Pb2FeSe2Te (P3m1)

Pb2FeSe2Te was built from Pb2MnSe2Te (P3m1; itself made from PbSe by substitution) by replacing Mn by Fe.

PBEsol: plane-wave DFT (VASP), gave the structure
PET-OMat-S: machine-learned potential, relaxed for itself

Computing times, on virtual CPUs of a shared server
Method | k-points | One run
PBEsol (VASP) | 10×10×4 | 3.5 min on 6 CPUs
HSE06 (VASP) | 6×6×2 | 15 min on 16 CPUs
PET-OMat-S | n/a | under 1 s on 1 CPU
One run is the wall time to compute the 6-atom cell from scratch, at fixed geometry with those k-points, plus any analysis of its bands, orbitals and charges, which differs between methods.

The density of states is a broadened average over interpolated bands, and can be 20% or more from the value at the Fermi level itself. The spins were started parallel, and another order may lie lower.

The crystal is trigonal (P3m1). Its primitive cell in extended XYZ format, in Å:
6
Lattice="4.1068 0 0 -2.0534 3.5566 0 0 0 10.4411" pbc="T T T"
Fe 0 2.371 6.766
Se 0 2.371 1.825
Se 0 0 5.603
Te 2.053 1.186 8.269
Pb 0 0 10.409
Pb 2.053 1.186 3.672

Property | PBEsol | PET-OMat-S
Formation energy (eV/atom) | −0.184 | −0.227
Spin moment per atom (μB) | 0.63 | n/a
Volume per atom (Å³) | 25.42 | 26.94
Bulk modulus (GPa) | n/a | 48
Density of states within 0.4 eV of E_F (states/eV per atom) | 0.76 | n/a

It has no band gap in PBEsol, and the states at the Fermi level are mainly Fe d.

At 0 K, PET-OMat-S finds no imaginary vibration in a supercell of 24 atoms.